Relaxed structures from a DFT study of Sn on Ge's site in GeSe (Pnma)

They can include metastable forms and reference structures, such as a clean host or a free molecule. Learned potentials proposed many of the starting structures, and made any amorphous part.

A periodic cell (Ge23Se24Sn), relaxed in r2SCAN+rVV10:
48
Lattice="0 -3.7969 -9.0978 0 -11.3908 0 -10.9665 0 -4.5489" pbc="T T T"
Se -9.297 -12.251 -11.395
Se -9.276 -8.525 -11.441
Se -9.29 -4.796 -11.408
Ge -6.817 -12.282 -10.837
Ge -6.795 -8.483 -10.822
Ge -6.812 -4.709 -10.842
Ge -1.391 -12.327 -9.62
Ge -1.323 -8.553 -9.612
Ge -1.365 -4.764 -9.618
Se -7.152 -2.812 -9.172
Se -7.119 -10.392 -9.145
Se -7.157 -6.602 -9.145
Se -3.846 -12.377 -9.037
Se -3.797 -8.581 -9.032
Se -3.822 -4.786 -9.03
Ge -9.598 -10.426 -8.61
Ge -9.635 -6.629 -8.586
Ge -9.627 -2.839 -8.609
Ge -4.155 -10.481 -7.35
Ge -4.16 -2.894 -7.356
Ge -4.147 -6.702 -7.347
Se -9.276 -12.324 -6.939
Se -9.265 -8.523 -6.921
Se -9.303 -4.722 -6.922
Se -1.674 -10.464 -6.739
Se -1.664 -6.66 -6.733
Se -1.674 -2.871 -6.72
Ge -6.792 -12.293 -6.3
Ge -6.784 -8.488 -6.3
Ge -6.826 -4.694 -6.296
Ge -1.322 -8.558 -5.061
Ge -1.332 -12.346 -5.048
Ge -1.337 -4.769 -5.04
Se -7.109 -10.4 -4.634
Se -7.144 -6.598 -4.615
Se -7.159 -2.808 -4.619
Se -3.807 -12.383 -4.49
Se -3.798 -8.578 -4.49
Se -3.818 -4.787 -4.501
Sn -9.802 -10.435 -4.13
Ge -9.615 -6.618 -4.015
Ge -9.628 -2.852 -4.018
Ge -4.16 -10.488 -2.819
Ge -4.163 -6.689 -2.824
Ge -4.154 -2.902 -2.817
Se -1.681 -10.453 -2.187
Se -1.68 -6.651 -2.204
Se -1.675 -2.868 -2.198

A periodic cell (Ge23Se24Sn, charge -2), relaxed in r2SCAN+rVV10:
48
Lattice="0 -3.7969 -9.0978 0 -11.3908 0 -10.9665 0 -4.5489" pbc="T T T"
Ge -9.58 -10.427 -13.069
Se -9.243 -8.494 -11.41
Se -9.308 -4.766 -11.446
Se -9.248 -12.233 -11.348
Ge -6.723 -12.271 -10.859
Ge -6.793 -4.703 -10.863
Ge -6.755 -8.5 -10.788
Ge -1.355 -4.768 -9.659
Ge -1.363 -12.366 -9.599
Se -7.135 -2.807 -9.191
Se -7.057 -10.382 -9.093
Se -7.116 -6.586 -9.128
Se -3.856 -4.783 -9.074
Se -3.834 -12.387 -8.979
Se -3.799 -8.592 -9.047
Ge -9.639 -2.81 -8.656
Ge -9.592 -10.418 -8.616
Ge -9.593 -6.641 -8.557
Ge -4.136 -6.671 -7.375
Ge -4.13 -10.481 -7.308
Ge -4.196 -2.91 -7.28
Se -9.291 -12.307 -6.956
Se -9.216 -8.508 -6.859
Se -9.311 -4.69 -6.935
Se -1.65 -6.696 -6.776
Se -1.665 -2.892 -6.778
Se -1.599 -10.492 -6.721
Ge -6.739 -12.261 -6.326
Ge -6.715 -8.514 -6.275
Ge -6.818 -4.707 -6.289
Ge -1.293 -8.572 -5.062
Ge -1.35 -4.766 -5.093
Ge -1.275 -12.377 -5.04
Se -7.085 -10.394 -4.599
Se -7.097 -6.59 -4.567
Se -3.851 -4.793 -4.564
Se -7.143 -2.794 -4.639
Se -3.812 -12.387 -4.523
Se -3.775 -8.594 -4.479
Sn -9.862 -10.386 -4.172
Ge -9.609 -2.841 -4.02
Ge -4.215 -10.502 -2.789
Ge -4.157 -6.677 -2.843
Ge -4.186 -2.882 -2.838
Se -1.696 -2.896 -2.286
Se -1.68 -10.466 -2.215
Se -1.658 -6.696 -2.194
Ge -1.341 -4.749 -0.565

A periodic cell (Ge23Se24Sn, charge -1, atomic moments summing to 0.5 μB), relaxed in r2SCAN+rVV10:
48
Lattice="0 -3.7969 -9.0978 0 -11.3908 0 -10.9665 0 -4.5489" pbc="T T T"
Se -9.275 -12.232 -11.37
Se -9.263 -8.51 -11.432
Se -9.305 -4.778 -11.427
Ge -6.772 -12.279 -10.852
Ge -6.805 -4.704 -10.859
Ge -6.775 -8.489 -10.817
Ge -1.377 -12.351 -9.617
Ge -1.334 -8.553 -9.641
Ge -1.358 -4.765 -9.645
Se -7.146 -2.809 -9.184
Se -7.087 -10.387 -9.13
Se -7.132 -6.596 -9.145
Se -3.835 -12.385 -9.002
Se -3.801 -8.58 -9.039
Se -3.833 -4.78 -9.04
Ge -9.587 -10.416 -8.61
Ge -9.609 -6.629 -8.577
Ge -9.634 -2.827 -8.625
Ge -4.132 -6.683 -7.35
Ge -4.144 -10.478 -7.332
Ge -4.166 -2.906 -7.307
Se -9.281 -12.311 -6.942
Se -9.241 -8.509 -6.893
Se -9.306 -4.707 -6.924
Se -1.649 -6.68 -6.76
Se -1.641 -10.479 -6.735
Se -1.652 -2.875 -6.748
Ge -6.766 -12.28 -6.312
Ge -6.751 -8.5 -6.285
Ge -6.816 -4.695 -6.299
Ge -1.313 -8.568 -5.065
Ge -1.332 -4.767 -5.072
Ge -1.304 -12.355 -5.043
Se -7.107 -10.401 -4.62
Se -7.125 -6.59 -4.599
Se -7.155 -2.801 -4.63
Se -3.806 -12.385 -4.5
Se -3.792 -8.581 -4.498
Se -3.827 -4.788 -4.527
Sn -9.843 -10.403 -4.146
Ge -9.597 -6.62 -3.998
Ge -9.624 -2.844 -4.02
Ge -4.198 -10.492 -2.817
Ge -4.166 -6.68 -2.837
Ge -4.168 -2.897 -2.816
Se -1.691 -10.459 -2.205
Se -1.677 -6.677 -2.206
Se -1.68 -2.884 -2.243

A periodic cell (Ge47Se48Sn), relaxed in r2SCAN+rVV10:
96
Lattice="-10.9665 0 9.0978 10.9665 0 9.0978 0 11.3908 9.0978" pbc="T T T"
Se -1.644 0.951 2.343
Ge -1.356 2.862 4.032
Se 3.856 0.948 4.517
Ge 1.359 0.95 5.079
Ge 1.363 4.759 5.094
Ge -4.128 0.95 6.301
Se 1.624 2.848 6.784
Se 1.63 6.657 6.805
Se -1.626 0.948 6.866
Se -1.624 4.751 6.87
Ge 4.122 2.85 7.358
Ge -1.349 2.847 8.565
Ge -1.352 6.645 8.571
Se 3.852 0.947 9.055
Se -7.083 0.95 9.069
Se 7.093 2.848 9.142
Se -3.848 2.85 9.14
Se 3.857 4.745 9.061
Se -3.854 6.646 9.143
Sn -9.818 0.947 9.587
Ge 1.356 0.951 9.641
Ge 1.361 4.731 9.644
Ge 1.357 8.512 9.673
Ge -4.141 0.947 10.83
Ge 6.819 0.949 10.836
Ge -4.13 4.745 10.842
Ge 6.83 4.752 10.845
Ge -4.136 8.538 10.844
Se 1.629 2.84 11.347
Se -1.634 0.95 11.41
Se -9.36 2.936 11.419
Se -1.627 4.742 11.411
Se 1.636 6.613 11.352
Se -1.634 8.544 11.415
Se 1.608 10.352 11.422
Ge 4.133 2.847 11.912
Ge -6.859 2.86 11.92
Ge 4.14 6.635 11.927
Ge -6.827 6.654 11.926
Ge 4.111 10.428 11.921
Ge -1.357 2.843 13.112
Ge -1.352 6.641 13.111
Ge -1.359 10.43 13.132
Se 3.864 0.952 13.616
Se 3.862 4.736 13.619
Se -7.097 4.763 13.633
Se 3.872 8.526 13.634
Se -7.102 8.553 13.619
Se -3.859 2.849 13.683
Se 7.111 2.848 13.697
Se -3.853 6.647 13.685
Se 7.115 6.64 13.69
Se -3.857 10.442 13.696
Ge 1.369 0.948 14.191
Ge 1.362 4.748 14.198
Ge 1.366 8.531 14.19
Ge -4.146 0.949 15.378
Ge -4.137 4.749 15.382
Ge 6.84 4.746 15.399
Ge -4.13 8.54 15.392
Ge 6.831 8.54 15.381
Se 1.648 2.847 15.889
Se 1.63 6.637 15.904
Se 1.627 10.443 15.88
Se -1.643 0.948 15.955
Se -1.631 4.747 15.955
Se -1.627 8.54 15.966
Se 9.335 8.537 15.957
Ge 4.156 2.847 16.485
Ge 4.129 6.637 16.471
Ge -6.838 6.656 16.473
Ge -6.806 10.445 16.486
Ge 4.125 10.439 16.453
Ge -1.388 2.853 17.649
Ge 9.577 10.433 17.649
Ge -1.355 6.641 17.664
Ge -1.348 10.441 17.664
Se 3.86 4.747 18.186
Se -3.856 6.645 18.24
Se -7.108 8.544 18.186
Se 3.858 8.547 18.16
Se -3.848 10.435 18.235
Se 7.09 10.442 18.239
Ge 1.361 8.56 18.739
Ge 1.358 4.779 18.77
Ge -4.133 8.542 19.939
Se 1.636 6.679 20.448
Se 1.632 10.45 20.442
Se -1.634 4.743 20.51
Se -1.629 8.543 20.509
Ge 4.134 10.445 21.013
Ge -1.352 6.645 22.207
Ge -1.362 10.444 22.209
Se -3.862 10.44 22.781
Ge 1.364 8.544 23.291
Se 1.652 10.44 24.986

A periodic cell (Ge23Se24Sn), relaxed in HSE06:
48
Lattice="0 -3.7969 -9.0978 0 -11.3908 0 -10.9665 0 -4.5489" pbc="T T T"
Se -9.296 -12.231 -11.392
Se -9.271 -8.521 -11.441
Se -9.291 -4.802 -11.408
Ge -6.825 -12.278 -10.828
Ge -6.802 -8.482 -10.809
Ge -6.824 -4.706 -10.832
Ge -1.382 -12.337 -9.621
Ge -1.33 -8.559 -9.62
Ge -1.372 -4.774 -9.627
Se -7.153 -2.808 -9.164
Se -7.121 -10.391 -9.133
Se -7.153 -6.599 -9.136
Se -3.835 -12.381 -9.046
Se -3.798 -8.581 -9.04
Se -3.824 -4.79 -9.042
Ge -9.596 -10.417 -8.605
Ge -9.627 -6.628 -8.582
Ge -9.621 -2.834 -8.604
Ge -4.146 -10.485 -7.364
Ge -4.137 -6.701 -7.357
Ge -4.149 -2.9 -7.368
Se -9.269 -12.319 -6.934
Se -9.255 -8.519 -6.915
Se -9.293 -4.718 -6.919
Se -1.679 -10.466 -6.74
Se -1.666 -6.668 -6.736
Se -1.674 -2.87 -6.726
Ge -6.797 -12.291 -6.288
Ge -6.786 -8.485 -6.285
Ge -6.829 -4.691 -6.282
Ge -1.336 -12.349 -5.056
Ge -1.329 -8.563 -5.065
Ge -1.342 -4.772 -5.053
Se -7.113 -10.399 -4.629
Se -7.15 -6.595 -4.605
Se -7.16 -2.804 -4.61
Se -3.804 -12.386 -4.501
Se -3.8 -8.584 -4.502
Se -3.814 -4.787 -4.507
Sn -9.807 -10.422 -4.116
Ge -9.613 -6.607 -4.01
Ge -9.621 -2.853 -4.013
Ge -4.157 -10.493 -2.833
Ge -4.158 -6.693 -2.838
Ge -4.153 -2.902 -2.828
Se -1.691 -10.458 -2.186
Se -1.689 -6.661 -2.201
Se -1.684 -2.876 -2.203

A periodic cell (Ge23Se24Sn), relaxed in DD-RSH-CAM:
48
Lattice="0 -3.7969 -9.0978 0 -11.3908 0 -10.9665 0 -4.5489" pbc="T T T"
Se -9.295 -12.233 -11.389
Se -9.271 -8.522 -11.44
Se -9.29 -4.801 -11.405
Ge -6.815 -12.277 -10.827
Ge -6.793 -8.481 -10.809
Ge -6.814 -4.705 -10.832
Ge -1.375 -12.335 -9.619
Ge -1.319 -8.559 -9.618
Ge -1.363 -4.774 -9.626
Se -7.153 -2.807 -9.16
Se -7.121 -10.39 -9.129
Se -7.154 -6.599 -9.132
Se -3.837 -12.382 -9.049
Se -3.797 -8.581 -9.043
Se -3.824 -4.79 -9.045
Ge -9.606 -10.418 -8.608
Ge -9.638 -6.628 -8.584
Ge -9.632 -2.835 -8.606
Ge -4.156 -10.486 -7.364
Ge -4.147 -6.702 -7.357
Ge -4.159 -2.9 -7.367
Se -9.269 -12.319 -6.933
Se -9.255 -8.52 -6.914
Se -9.293 -4.719 -6.917
Se -1.679 -10.466 -6.742
Se -1.666 -6.667 -6.738
Se -1.675 -2.871 -6.727
Ge -6.787 -12.29 -6.287
Ge -6.776 -8.485 -6.285
Ge -6.819 -4.69 -6.283
Ge -1.325 -12.349 -5.054
Ge -1.318 -8.563 -5.063
Ge -1.331 -4.772 -5.05
Se -7.111 -10.398 -4.624
Se -7.15 -6.594 -4.602
Se -7.161 -2.803 -4.606
Se -3.803 -12.386 -4.505
Se -3.799 -8.585 -4.505
Se -3.814 -4.788 -4.511
Sn -9.819 -10.422 -4.119
Ge -9.623 -6.608 -4.012
Ge -9.631 -2.853 -4.015
Ge -4.167 -10.494 -2.832
Ge -4.168 -6.694 -2.838
Ge -4.162 -2.903 -2.828
Se -1.69 -10.457 -2.188
Se -1.688 -6.66 -2.203
Se -1.683 -2.876 -2.205
